Crystal record: Mo3TaS7Te (Pm)

This crystal was modelled from Mo3VS7Te (Pm; itself made from MoS2 by substitution) by replacing V by Ta.

Method
We optimised the atoms and lattice with plane-wave r2SCAN+D3(BJ) in VASP, keeping the symmetry. For comparison we relaxed it with rev-vdW-DF2 (Quantum ESPRESSO) and optPBE-vdW (VASP).

Computing times, on virtual CPUs of a shared Intel Xeon server
Method | k-points | One run
r2SCAN+D3(BJ) (VASP) | 6×10×3 | not given
rev-vdW-DF2 (Quantum ESPRESSO) | 6×10×3 | 4.5 min on 16 CPUs
optPBE-vdW (VASP) | 6×10×3 | not given
One run is the wall time to compute the 12-atom cell from scratch, at fixed geometry with those k-points, plus any analysis of its bands, orbitals and charges, which differs between methods.

The formation energy's elemental references include the S8 molecule. optPBE-vdW is a nonlocal van der Waals functional whose exchange was fitted to molecular dimers. The density of states is a broadened average over interpolated bands, and can be 20% or more from the value at the Fermi level itself.

Properties
Formation energy (eV/atom): r2SCAN+D3(BJ) gives −1.001, rev-vdW-DF2 gives −0.966, optPBE-vdW gives −0.949
Volume per atom (Å³): r2SCAN+D3(BJ) gives 19.15, rev-vdW-DF2 gives 19.13, optPBE-vdW gives 20.12
Density of states within 0.4 eV of E_F (states/eV per atom): r2SCAN+D3(BJ) gives 0.29, rev-vdW-DF2 gives 0.35, optPBE-vdW gives 0.36

It has no band gap in r2SCAN+D3(BJ), and the states at the Fermi level are mainly Mo d, Ta d and S p.

Structure
The crystal is monoclinic, Pm (No. 6), with a = 5.633 Å, b = 3.260 Å, c = 12.511 Å, β = 90.1°. Its sites are S 1b (0.829, 1/2, 0.3777), 1b (0.169, 1/2, 0.6157), 1b (0.829, 1/2, 0.1337), 1b (0.168, 1/2, 0.8606), 1a (0.337, 0, 0.3797), 1a (0.666, 0, 0.6211), 1a (0.334, 0, 0.1310); Ta 1b (0.169, 1/2, 0.2559); Mo 1b (0.841, 1/2, 0.7382), 1a (0.328, 0, 0.7387), 1a (0.664, 0, 0.2554); Te 1a (0.668, 0, 0.8924).